Orthorhombic Rb2AgSb from first principles

The starting structure is that of K2AgBi (C222_1), with K replaced by Rb and Bi replaced by Sb.

PBEsol: plane-wave DFT (VASP), gave the structure
PET-OMat-S: machine-learned potential, relaxed for itself

Computing times, on virtual CPUs of a shared server
Method | k-points | One run
PBEsol (VASP) | 4×4×4 | 2.3 min on 1 CPU
r2SCAN (VASP) | 4×4×4 | 4 min on 2 CPUs
HSE06 (VASP) | 2×2×2 | 4.2 min on 2 CPUs
PET-OMat-S | n/a | under 1 s on 1 CPU
One run is the wall time to compute the 8-atom cell from scratch, at fixed geometry with those k-points, plus any analysis of its bands, orbitals and charges, which differs between methods.

The crystal is orthorhombic (Cmcm). Its primitive cell in extended XYZ format, in Å:
8
Lattice="4.1639 -5.4555 0 4.1639 5.4555 0 0 0 6.4442" pbc="T T T"
Rb 2.9 3.599 3.222
Rb 5.428 -3.599 0
Rb 2.9 -3.599 3.222
Rb 5.428 3.599 0
Ag 4.164 0 4.833
Ag 4.164 0 1.611
Sb 2.029 0 3.222
Sb 6.298 0 0

Property | PBEsol | PET-OMat-S
Formation energy (eV/atom) | −0.358 | −0.383
Bulk modulus (GPa) | 17 | 14
Shear modulus (GPa) | 8 | 7

At 0 K, PBEsol finds no imaginary vibration at the zone centre.